Crystal record: SrMgCdH6 (P312)

This crystal was built from SrMg2H6 (P-31m) by replacing 50% of the Mg by Cd in an ordered pattern.

How was it computed?
The geometry is from r2SCAN (our DFT code, 500 eV cutoff) under symmetry constraints. Single-point runs followed with the hybrid HSE06 (our DFT code). Values from PBEsol (our DFT code) follow a separate relaxation.

Computing times, on virtual CPUs of a shared Intel Xeon server
Method | k-points | One run
r2SCAN (our DFT code) | 6×6×5 | 67 s on 1 CPU
PBEsol (our DFT code) | 6×6×5 | 36 s on 1 CPU
SCAN+rVV10 (VASP) | 6×6×5 | not given
TASK (GPAW) | 6×6×5 | not given
r2SCAN50 (VASP) | 3×3×3 | not given
HSE06 (our DFT code) | 3×3×3 | 53 s on 1 CPU
One run is the wall time to compute the 9-atom cell from scratch, at fixed geometry with those k-points, plus any analysis of its bands, orbitals and charges, which differs between methods.

A machine-learned potential finds that this structure, once disturbed, distorts and gains at least 10 meV per atom.

What does the calculation predict?
Band gap (eV): r2SCAN gives 2.49, HSE06 gives 3.08, PBEsol gives 1.76
Formation energy (eV/atom): r2SCAN gives −0.205, PBEsol gives −0.153
Volume per atom (Å³): r2SCAN gives 13.55, PBEsol gives 13.21
Mean static permittivity: r2SCAN gives 17.5

In r2SCAN the gap is indirect; the valence edge is mainly H s; the conduction edge is mainly Sr d and Cd s. r2SCAN50 typically makes a semiconductor's gap 2.2 eV too wide. The hybrid r2SCAN50 in the program VASP disagrees on the band gap, giving 5.64 eV. r2SCAN+D4 in our DFT code has no result, as its dispersion term jumps near this geometry. The cohesive energies that follow leave out zero-point motion and spin-orbit coupling. Auxiliary-field quantum Monte Carlo (AFQMC, in our DFT code with VASP) gives a cohesive energy of 2.23 ± 0.05 eV/atom at the r2SCAN geometry, while PBEsol gives 2.22, r2SCAN gives 2.27, Hartree-Fock gives 1.64 and the RPA on Hartree-Fock's orbitals gives 2.09.

What is known of its stability?
At 0 K, r2SCAN finds no imaginary vibration at the zone centre, though the machine-learned potential PET-OMat-S+D3(BJ) finds it unstable, with imaginary vibration in a supercell of 72 atoms (down to 43i cm⁻¹).

Where are the atoms?
data_SrMgCdH6
_symmetry_space_group_name_H-M 'P312'
_symmetry_Int_Tables_number 149
_cell_length_a 5.22
_cell_length_b 5.22
_cell_length_c 5.169
_cell_angle_alpha 90
_cell_angle_beta 90
_cell_angle_gamma 120
loop_
_atom_site_label
_atom_site_fract_x
_atom_site_fract_y
_atom_site_fract_z
H1 0.3751 0.009 0.285
Cd1 0.3333 0.6667 0.5
Mg1 0.6667 0.3333 0.5
Sr1 0 0 0